Relaxed structures: Ag2ClF2

In Ag2ClF2, one Cl atom in 6 was replaced by Se, Br or Te. All runs used one cell of 30 atoms, in which the atoms and the lattice relaxed.

Ag2ClF2 (Fddd), relaxed in PBEsol:
{"group": "Fddd", "origin": 2, "cell": {"a": 7.749, "b": 8.952, "c": 9.486}, "sites": [["Ag", "16f", 0.125, 0.3526, 0.125], ["Cl", "8b", 0.125, 0.125, 0.625], ["F", "16g", 0.125, 0.125, 0.2676]]}

Ag2ClF2 (Fddd), relaxed in HSE06:
{"group": "Fddd", "origin": 2, "cell": {"a": 7.805, "b": 9.026, "c": 9.881}, "sites": [["Ag", "16f", 0.125, 0.3517, 0.125], ["Cl", "8b", 0.125, 0.125, 0.625], ["F", "16g", 0.125, 0.125, 0.2699]]}

Se substituting for Cl in Ag2ClF2 (Fddd), 1 in 6, relaxed in r2SCAN:
{"group": "F222", "cell": {"a": 8.986, "b": 9.53, "c": 23.55}, "sites": [["Ag", "8e", 0.2261, 0, 0], ["Ag", "8j", 0.0336, 0.25, 0.75], ["Ag", "16k", 0.0233, 0.2492, 0.4169], ["Ag", "16k", 0.2266, 0.0342, 0.3277], ["Cl", "4b", 0, 0, 0.5], ["Cl", "8g", 0, 0, 0.1703], ["Cl", "8h", 0.25, 0.25, 0.587], ["F", "8f", 0, 0.1419, 0], ["F", "8i", 0.25, 0.1132, 0.75], ["F", "16k", 0.0006, 0.1444, 0.6676], ["F", "16k", 0.2471, 0.1081, 0.0797], ["Se", "4c", 0.25, 0.25, 0.25]]}

Se substituting for Cl in Ag2ClF2 (Fddd), 1 in 6, relaxed in PBEsol:
{"group": "F222", "cell": {"a": 8.916, "b": 9.431, "c": 23.552}, "sites": [["Ag", "8e", 0.2273, 0, 0], ["Ag", "8j", 0.034, 0.25, 0.75], ["Ag", "16k", 0.0211, 0.2455, 0.4181], ["Ag", "16k", 0.2308, 0.0421, 0.327], ["Cl", "4b", 0, 0, 0.5], ["Cl", "8g", 0, 0, 0.1725], ["Cl", "8h", 0.25, 0.25, 0.5854], ["F", "8f", 0, 0.143, 0], ["F", "8i", 0.25, 0.1113, 0.75], ["F", "16k", 0.0025, 0.1452, 0.334], ["F", "16k", 0.2458, 0.1075, 0.0798], ["Se", "4c", 0.25, 0.25, 0.25]]}

Se substituting for Cl in Ag2ClF2 (Fddd), 1 in 6, relaxed in HSE06 (doubtful: the cells may differ in a second way, such as a distortion that only some of them made, so their differences needn't come from the stated change):
{"group": "F222", "cell": {"a": 8.996, "b": 9.862, "c": 23.645}, "sites": [["Ag", "8e", 0.2329, 0, 0], ["Ag", "8j", 0.0321, 0.25, 0.75], ["Ag", "16k", 0.0225, 0.2357, 0.0852], ["Ag", "16k", 0.2268, 0.0345, 0.3264], ["Cl", "4b", 0, 0, 0.5], ["Cl", "8g", 0, 0, 0.1718], ["Cl", "8h", 0.25, 0.25, 0.5872], ["F", "8f", 0, 0.1377, 0], ["F", "8i", 0.25, 0.1167, 0.75], ["F", "16k", 0.0048, 0.1499, 0.33], ["F", "16k", 0.2479, 0.1056, 0.0763], ["Se", "4c", 0.25, 0.25, 0.25]]}

Br substituting for Cl in Ag2ClF2 (Fddd), 1 in 6, relaxed in r2SCAN:
{"group": "F222", "cell": {"a": 9.065, "b": 9.667, "c": 23.237}, "sites": [["Ag", "8e", 0.2262, 0, 0], ["Ag", "8j", 0.0313, 0.25, 0.75], ["Ag", "16k", 0.0248, 0.2485, 0.0835], ["Ag", "16k", 0.2251, 0.0036, 0.6653], ["Br", "4c", 0.25, 0.25, 0.25], ["Cl", "4b", 0, 0, 0.5], ["Cl", "8g", 0, 0, 0.1652], ["Cl", "8h", 0.25, 0.25, 0.5829], ["F", "8f", 0, 0.1408, 0], ["F", "8i", 0.25, 0.1088, 0.75], ["F", "16k", 0.0034, 0.1426, 0.667], ["F", "16k", 0.2494, 0.1088, 0.4176]]}

Br substituting for Cl in Ag2ClF2 (Fddd), 1 in 6, relaxed in PBEsol:
{"group": "F222", "cell": {"a": 9.009, "b": 9.515, "c": 23.214}, "sites": [["Ag", "8e", 0.2289, 0, 0], ["Ag", "8j", 0.0303, 0.25, 0.75], ["Ag", "16k", 0.0218, 0.2475, 0.0837], ["Ag", "16k", 0.2274, 0.0004, 0.6658], ["Br", "4c", 0.25, 0.25, 0.25], ["Cl", "4b", 0, 0, 0.5], ["Cl", "8g", 0, 0, 0.1651], ["Cl", "8h", 0.25, 0.25, 0.5834], ["F", "8f", 0, 0.1417, 0], ["F", "8i", 0.25, 0.1077, 0.75], ["F", "16k", 0.0032, 0.1431, 0.6668], ["F", "16k", 0.2498, 0.1084, 0.4178]]}

Br substituting for Cl in Ag2ClF2 (Fddd), 1 in 6, relaxed in HSE06 (doubtful: the cells may differ in a second way, such as a distortion that only some of them made, so their differences needn't come from the stated change):
{"group": "F222", "cell": {"a": 9.032, "b": 10.042, "c": 23.587}, "sites": [["Ag", "8e", 0.2353, 0, 0], ["Ag", "8j", 0.0265, 0.25, 0.75], ["Ag", "16k", 0.0253, 0.2224, 0.0874], ["Ag", "16k", 0.2206, 0.0166, 0.6631], ["Br", "4c", 0.25, 0.25, 0.25], ["Cl", "4b", 0, 0, 0.5], ["Cl", "8g", 0, 0, 0.1635], ["Cl", "8h", 0.25, 0.25, 0.5852], ["F", "8f", 0, 0.1339, 0], ["F", "8i", 0.25, 0.1163, 0.75], ["F", "16k", 0, 0.1529, 0.6714], ["F", "16k", 0.2484, 0.102, 0.4231]]}

Te substituting for Cl in Ag2ClF2 (Fddd), 1 in 6, relaxed in r2SCAN:
{"group": "F222", "cell": {"a": 9.089, "b": 9.501, "c": 23.66}, "sites": [["Ag", "8e", 0.2271, 0, 0], ["Ag", "8j", 0.0412, 0.25, 0.75], ["Ag", "16k", 0.0233, 0.248, 0.0834], ["Ag", "16k", 0.224, 0.0242, 0.331], ["Cl", "4b", 0, 0, 0.5], ["Cl", "8g", 0, 0, 0.1705], ["Cl", "8h", 0.25, 0.25, 0.5901], ["F", "8f", 0, 0.1413, 0], ["F", "8i", 0.25, 0.1118, 0.75], ["F", "16k", 0.0001, 0.1445, 0.668], ["F", "16k", 0.2462, 0.1086, 0.0784], ["Te", "4c", 0.25, 0.25, 0.25]]}

Te substituting for Cl in Ag2ClF2 (Fddd), 1 in 6, relaxed in PBEsol:
{"group": "F222", "cell": {"a": 9.015, "b": 9.402, "c": 23.648}, "sites": [["Ag", "8e", 0.2285, 0, 0], ["Ag", "8j", 0.0412, 0.25, 0.75], ["Ag", "16k", 0.0206, 0.2493, 0.4174], ["Ag", "16k", 0.2283, 0.0305, 0.3305], ["Cl", "4b", 0, 0, 0.5], ["Cl", "8g", 0, 0, 0.1721], ["Cl", "8h", 0.25, 0.25, 0.5901], ["F", "8f", 0, 0.1425, 0], ["F", "8i", 0.25, 0.1104, 0.75], ["F", "16k", 0.0035, 0.1449, 0.3335], ["F", "16k", 0.2449, 0.1083, 0.0783], ["Te", "4c", 0.25, 0.25, 0.25]]}

Te substituting for Cl in Ag2ClF2 (Fddd), 1 in 6, relaxed in HSE06 (doubtful: the cells may differ in a second way, such as a distortion that only some of them made, so their differences needn't come from the stated change):
{"group": "F222", "cell": {"a": 9.116, "b": 9.556, "c": 24.405}, "sites": [["Ag", "8e", 0.2292, 0, 0], ["Ag", "8j", 0.041, 0.25, 0.75], ["Ag", "16k", 0.02, 0.2493, 0.4172], ["Ag", "16k", 0.2354, 0.0234, 0.3313], ["Cl", "4b", 0, 0, 0.5], ["Cl", "8g", 0, 0, 0.1756], ["Cl", "8h", 0.25, 0.25, 0.6121], ["F", "8f", 0, 0.1375, 0], ["F", "8i", 0.25, 0.1107, 0.75], ["F", "16k", 0.0292, 0.1474, 0.3264], ["F", "16k", 0.245, 0.0976, 0.0746], ["Te", "4c", 0.25, 0.25, 0.25]]}
